Relaxed structures: CaMgPd2Ga2

In CaMgPd2Ga2, every Ga atom was replaced by Al, Si or Ge. Each began in the structure of CaMgPd2Ga2, and the atoms and the lattice relaxed within its symmetry.

CaMgPd2Ga2 (P-3m1), relaxed in PBEsol (our DFT code):
{"group": "P-3m1", "cell": {"a": 4.364, "c": 6.757}, "sites": [["Ca", "1a", 0, 0, 0], ["Ga", "2d", "1/3", "2/3", 0.7109], ["Mg", "1b", 0, 0, 0.5], ["Pd", "2d", "1/3", "2/3", 0.3161]]}

CaMgPd2Ga2 (P-3m1), relaxed in GAM (VASP) (doubtful: it relaxed to a cell whose proportions differ from the given one's by over 8%):
{"group": "P-3m1", "cell": {"a": 4.556, "c": 6.535}, "sites": [["Ca", "1a", 0, 0, 0], ["Ga", "2d", "1/3", "2/3", 0.7286], ["Mg", "1b", 0, 0, 0.5], ["Pd", "2d", "1/3", "2/3", 0.3154]]}

CaMgPd2Ga2 (P-3m1), relaxed in MS2 (GPAW):
{"group": "P-3m1", "cell": {"a": 4.377, "c": 6.835}, "sites": [["Ca", "1a", 0, 0, 0], ["Ga", "2d", "1/3", "2/3", 0.7077], ["Mg", "1b", 0, 0, 0.5], ["Pd", "2d", "1/3", "2/3", 0.3189]]}

CaMgPd2Al2 (P-3m1), relaxed in PBEsol (our DFT code):
{"group": "P-3m1", "cell": {"a": 4.4, "c": 6.745}, "sites": [["Al", "2d", "1/3", "2/3", 0.696], ["Ca", "1a", 0, 0, 0], ["Mg", "1b", 0, 0, 0.5], ["Pd", "2d", "1/3", "2/3", 0.3078]]}

CaMgPd2Al2 (P-3m1), relaxed in GAM (VASP) (doubtful: it relaxed to a cell whose proportions differ from the given one's by over 8%):
{"group": "P-3m1", "cell": {"a": 4.597, "c": 5.862}, "sites": [["Al", "2d", "1/3", "2/3", 0.6657], ["Ca", "1a", 0, 0, 0], ["Mg", "1b", 0, 0, 0.5], ["Pd", "2d", "1/3", "2/3", 0.2079]]}

CaMgPd2Al2 (P-3m1), relaxed in MS2 (GPAW):
{"group": "P-3m1", "cell": {"a": 4.411, "c": 6.875}, "sites": [["Al", "2d", "1/3", "2/3", 0.6943], ["Ca", "1a", 0, 0, 0], ["Mg", "1b", 0, 0, 0.5], ["Pd", "2d", "1/3", "2/3", 0.3138]]}

CaMgPd2Si2 (P-3m1), relaxed in GAM (VASP):
{"group": "P-3m1", "cell": {"a": 4.299, "c": 6.72}, "sites": [["Ca", "1a", 0, 0, 0], ["Mg", "1b", 0, 0, 0.5], ["Pd", "2d", "1/3", "2/3", 0.3354], ["Si", "2d", "1/3", "2/3", 0.7154]]}

CaMgPd2Si2 (P-3m1), relaxed in MS2 (GPAW):
{"group": "P-3m1", "cell": {"a": 4.273, "c": 6.903}, "sites": [["Ca", "1a", 0, 0, 0], ["Mg", "1b", 0, 0, 0.5], ["Pd", "2d", "1/3", "2/3", 0.3339], ["Si", "2d", "1/3", "2/3", 0.7108]]}

CaMgPd2Ge2 (P-3m1), relaxed in PBEsol (our DFT code):
{"group": "P-3m1", "cell": {"a": 4.323, "c": 6.839}, "sites": [["Ca", "1a", 0, 0, 0], ["Ge", "2d", "1/3", "2/3", 0.7235], ["Mg", "1b", 0, 0, 0.5], ["Pd", "2d", "1/3", "2/3", 0.3311]]}

CaMgPd2Ge2 (P-3m1), relaxed in GAM (VASP):
{"group": "P-3m1", "cell": {"a": 4.477, "c": 6.76}, "sites": [["Ca", "1a", 0, 0, 0], ["Ge", "2d", "1/3", "2/3", 0.7415], ["Mg", "1b", 0, 0, 0.5], ["Pd", "2d", "1/3", "2/3", 0.3483]]}

CaMgPd2Ge2 (P-3m1), relaxed in MS2 (GPAW):
{"group": "P-3m1", "cell": {"a": 4.333, "c": 6.915}, "sites": [["Ca", "1a", 0, 0, 0], ["Ge", "2d", "1/3", "2/3", 0.7194], ["Mg", "1b", 0, 0, 0.5], ["Pd", "2d", "1/3", "2/3", 0.3329]]}

CaMgPd2Si2 (P-3m1), held on the lattice of CaMgPd2Ga2, relaxed in r2SCAN (our DFT code):
{"group": "P-3m1", "cell": {"a": 4.375, "c": 6.884}, "sites": [["Ca", "1a", 0, 0, 0], ["Mg", "1b", 0, 0, 0.5], ["Pd", "2d", "1/3", "2/3", 0.3304], ["Si", "2d", "1/3", "2/3", 0.704]]}

CaMgPd2Si2 (P-3m1), held on the lattice of CaMgPd2Ga2, relaxed in PBEsol (our DFT code):
{"group": "P-3m1", "cell": {"a": 4.364, "c": 6.757}, "sites": [["Ca", "1a", 0, 0, 0], ["Mg", "1b", 0, 0, 0.5], ["Pd", "2d", "1/3", "2/3", 0.3281], ["Si", "2d", "1/3", "2/3", 0.7068]]}

CaMgPd2Si2 (P-3m1), held on the lattice of CaMgPd2Ga2, relaxed in GAM (VASP) (doubtful: it relaxed to a cell whose proportions differ from the given one's by over 8%):
{"group": "P-3m1", "cell": {"a": 4.557, "c": 6.535}, "sites": [["Ca", "1a", 0, 0, 0], ["Mg", "1b", 0, 0, 0.5], ["Pd", "2d", "1/3", "2/3", 0.3376], ["Si", "2d", "1/3", "2/3", 0.7172]]}

CaMgPd2Si2 (P-3m1), held on the lattice of CaMgPd2Ga2, relaxed in MS2 (GPAW):
{"group": "P-3m1", "cell": {"a": 4.377, "c": 6.835}, "sites": [["Ca", "1a", 0, 0, 0], ["Mg", "1b", 0, 0, 0.5], ["Pd", "2d", "1/3", "2/3", 0.3406], ["Si", "2d", "1/3", "2/3", 0.7104]]}
